Relaxed structures: CrGa3

One point defect at a time was put into CrGa3: Cr vacancy; Ga-on-Cr antisite; Ga vacancy (2-fold site). The perfect cell has 32 atoms. Its lattice was held, and the atoms relaxed.

CrGa3 (P42/mnm), relaxed in r2SCAN:
{"group": "P4_2/mnm", "cell": {"a": 6.148, "c": 7.066}, "sites": [["Cr", "4f", 0.1289, 0.1289, 0], ["Ga", "4c", 0, 0.5, 0], ["Ga", "8j", 0.1714, 0.8286, 0.2481]]}

CrGa3 (P42/mnm), relaxed in PBEsol:
{"group": "P4_2/mnm", "cell": {"a": 6.134, "c": 7.013}, "sites": [["Cr", "4f", 0.1281, 0.1281, 0], ["Ga", "4c", 0, 0.5, 0], ["Ga", "8j", 0.1716, 0.8284, 0.2487]]}

CrGa3 (P42/mnm), relaxed in r2SCAN+rVV10:
{"group": "P4_2/mnm", "cell": {"a": 6.13, "c": 7.038}, "sites": [["Cr", "4f", 0.1289, 0.1289, 0], ["Ga", "4c", 0, 0.5, 0], ["Ga", "8j", 0.1711, 0.8289, 0.2485]]}

A neutral Cr vacancy in CrGa3 (P42/mnm), 32-atom cell, relaxed in r2SCAN:
{"group": "Imm2", "cell": {"a": 8.695, "b": 14.133, "c": 8.695}, "sites": [["Cr", "2a", 0, 0, 0.8763], ["Cr", "2b", 0, 0.5, 0.1274], ["Cr", "2b", 0, 0.5, 0.8673], ["Cr", "8e", 0.1284, 0.249, 0.501], ["Ga", "4c", 0.2286, 0, 0.2513], ["Ga", "4c", 0.2487, 0.5, 0.2542], ["Ga", "4d", 0, 0.1188, 0.3365], ["Ga", "4d", 0, 0.1241, 0.6736], ["Ga", "4d", 0, 0.3734, 0.3284], ["Ga", "4d", 0, 0.3748, 0.6723], ["Ga", "8e", 0.1683, 0.1231, 0.9937], ["Ga", "8e", 0.1713, 0.3767, 0.9993], ["Ga", "8e", 0.2459, 0.2446, 0.248]]}

A neutral Cr vacancy in CrGa3 (P42/mnm), 32-atom cell, relaxed in PBEsol:
{"group": "Imm2", "cell": {"a": 8.675, "b": 14.026, "c": 8.675}, "sites": [["Cr", "2a", 0, 0, 0.8781], ["Cr", "2b", 0, 0.5, 0.1264], ["Cr", "2b", 0, 0.5, 0.8678], ["Cr", "8e", 0.1276, 0.2487, 0.5008], ["Ga", "4c", 0.2305, 0, 0.2496], ["Ga", "4c", 0.2491, 0.5, 0.2544], ["Ga", "4d", 0, 0.1181, 0.3356], ["Ga", "4d", 0, 0.124, 0.6747], ["Ga", "4d", 0, 0.3737, 0.3282], ["Ga", "4d", 0, 0.3747, 0.672], ["Ga", "8e", 0.1682, 0.1239, 0.9945], ["Ga", "8e", 0.1716, 0.3765, 0.9995], ["Ga", "8e", 0.2458, 0.2448, 0.2479]]}

A neutral Cr vacancy in CrGa3 (P42/mnm), 32-atom cell, relaxed in r2SCAN+rVV10:
{"group": "Imm2", "cell": {"a": 8.669, "b": 14.076, "c": 8.669}, "sites": [["Cr", "2a", 0, 0, 0.8774], ["Cr", "2b", 0, 0.5, 0.1274], ["Cr", "2b", 0, 0.5, 0.8668], ["Cr", "8e", 0.1284, 0.2488, 0.5009], ["Ga", "4c", 0.2291, 0, 0.2501], ["Ga", "4c", 0.2485, 0.5, 0.255], ["Ga", "4d", 0, 0.1181, 0.3361], ["Ga", "4d", 0, 0.1238, 0.6737], ["Ga", "4d", 0, 0.3734, 0.3284], ["Ga", "4d", 0, 0.3748, 0.6718], ["Ga", "8e", 0.1678, 0.1237, 0.9943], ["Ga", "8e", 0.1712, 0.3768, 0.9993], ["Ga", "8e", 0.2459, 0.2446, 0.248]]}

A neutral Ga-on-Cr antisite in CrGa3 (P42/mnm), 32-atom cell, spin-polarized, relaxed in r2SCAN:
{"group": "Imm2", "cell": {"a": 8.695, "b": 14.133, "c": 8.695}, "sites": [["Cr", "2a", 0, 0, 0.8647], ["Cr", "2b", 0, 0.5, 0.1341], ["Cr", "2b", 0, 0.5, 0.879], ["Cr", "8e", 0.1295, 0.2513, 0.5037], ["Ga", "2a", 0, 0, 0.1513], ["Ga", "4c", 0.2418, 0.5, 0.762], ["Ga", "4c", 0.2483, 0.5, 0.2557], ["Ga", "4d", 0, 0.1214, 0.6609], ["Ga", "4d", 0, 0.1442, 0.3177], ["Ga", "4d", 0, 0.3713, 0.6795], ["Ga", "4d", 0, 0.3754, 0.3344], ["Ga", "8e", 0.1647, 0.1298, 0.9766], ["Ga", "8e", 0.1696, 0.3739, 0.0097], ["Ga", "8e", 0.2451, 0.243, 0.2475]]}

A neutral Ga-on-Cr antisite in CrGa3 (P42/mnm), 32-atom cell, spin-polarized, relaxed in PBEsol:
{"group": "Imm2", "cell": {"a": 8.675, "b": 14.026, "c": 8.675}, "sites": [["Cr", "2a", 0, 0, 0.8651], ["Cr", "2b", 0, 0.5, 0.1306], ["Cr", "2b", 0, 0.5, 0.8795], ["Cr", "8e", 0.1293, 0.2527, 0.5027], ["Ga", "2a", 0, 0, 0.1444], ["Ga", "4c", 0.2491, 0, 0.7459], ["Ga", "4c", 0.2492, 0.5, 0.7743], ["Ga", "4d", 0, 0.1235, 0.6641], ["Ga", "4d", 0, 0.1324, 0.3373], ["Ga", "4d", 0, 0.3747, 0.6767], ["Ga", "4d", 0, 0.3766, 0.3328], ["Ga", "8e", 0.168, 0.3717, 0.0089], ["Ga", "8e", 0.1701, 0.1274, 0.9726], ["Ga", "8e", 0.241, 0.2407, 0.2454]]}

A neutral Ga-on-Cr antisite in CrGa3 (P42/mnm), 32-atom cell, spin-polarized, relaxed in r2SCAN+rVV10:
{"group": "Imm2", "cell": {"a": 8.669, "b": 14.076, "c": 8.669}, "sites": [["Cr", "2a", 0, 0, 0.8648], ["Cr", "2b", 0, 0.5, 0.134], ["Cr", "2b", 0, 0.5, 0.8787], ["Cr", "8e", 0.1296, 0.2513, 0.5035], ["Ga", "2a", 0, 0, 0.1507], ["Ga", "4c", 0.2422, 0.5, 0.7622], ["Ga", "4c", 0.2483, 0.5, 0.2556], ["Ga", "4d", 0, 0.1212, 0.6608], ["Ga", "4d", 0, 0.1434, 0.3186], ["Ga", "4d", 0, 0.3716, 0.679], ["Ga", "4d", 0, 0.3755, 0.3345], ["Ga", "8e", 0.1645, 0.1299, 0.9769], ["Ga", "8e", 0.1693, 0.3736, 0.0097], ["Ga", "8e", 0.2451, 0.243, 0.2475]]}

A neutral Ga vacancy (2-fold site) in CrGa3 (P42/mnm), 32-atom cell, spin-polarized, relaxed in r2SCAN (doubtful):
{"group": "C2/m", "cell": {"a": 12.296, "b": 14.133, "c": 8.695, "beta": 135.0}, "sites": [["Cr", "4i", 0.1211, 0.5, 0.8737], ["Cr", "4i", 0.1224, 0, 0.8743], ["Cr", "8j", 0.2493, 0.2507, 0.6271], ["Ga", "2a", 0, 0, 0], ["Ga", "2b", 0, 0.5, 0], ["Ga", "2c", 0, 0, 0.5], ["Ga", "4g", 0, 0.2543, 0], ["Ga", "4h", 0, 0.2565, 0.5], ["Ga", "8j", 0.0764, 0.127, 0.3262], ["Ga", "8j", 0.0849, 0.3793, 0.3432], ["Ga", "8j", 0.245, 0.1237, 0.8192], ["Ga", "8j", 0.2485, 0.124, 0.1715]]}

A neutral Ga vacancy (2-fold site) in CrGa3 (P42/mnm), 32-atom cell, spin-polarized, relaxed in PBEsol (doubtful):
{"group": "C2/m", "cell": {"a": 12.269, "b": 14.026, "c": 8.675, "beta": 135.0}, "sites": [["Cr", "4i", 0.1205, 0.5, 0.8694], ["Cr", "4i", 0.1254, 0, 0.8766], ["Cr", "8j", 0.2494, 0.25, 0.6267], ["Ga", "2a", 0, 0, 0], ["Ga", "2b", 0, 0.5, 0], ["Ga", "2c", 0, 0, 0.5], ["Ga", "4g", 0, 0.2514, 0], ["Ga", "4h", 0, 0.2517, 0.5], ["Ga", "8j", 0.0759, 0.1262, 0.3247], ["Ga", "8j", 0.0809, 0.3774, 0.3366], ["Ga", "8j", 0.2443, 0.3769, 0.8194], ["Ga", "8j", 0.2492, 0.3765, 0.172]]}

A neutral Ga vacancy (2-fold site) in CrGa3 (P42/mnm), 32-atom cell, spin-polarized, relaxed in r2SCAN+rVV10 (doubtful):
{"group": "C2/m", "cell": {"a": 12.259, "b": 14.076, "c": 8.669, "beta": 135.0}, "sites": [["Cr", "4i", 0.1209, 0.5, 0.8731], ["Cr", "4i", 0.1226, 0, 0.8745], ["Cr", "8j", 0.2494, 0.2506, 0.6272], ["Ga", "2a", 0, 0, 0], ["Ga", "2b", 0, 0.5, 0], ["Ga", "2c", 0, 0, 0.5], ["Ga", "4g", 0, 0.2545, 0], ["Ga", "4h", 0, 0.2563, 0.5], ["Ga", "8j", 0.0763, 0.1269, 0.3261], ["Ga", "8j", 0.0855, 0.3797, 0.3442], ["Ga", "8j", 0.2453, 0.1239, 0.82], ["Ga", "8j", 0.2489, 0.124, 0.172]]}
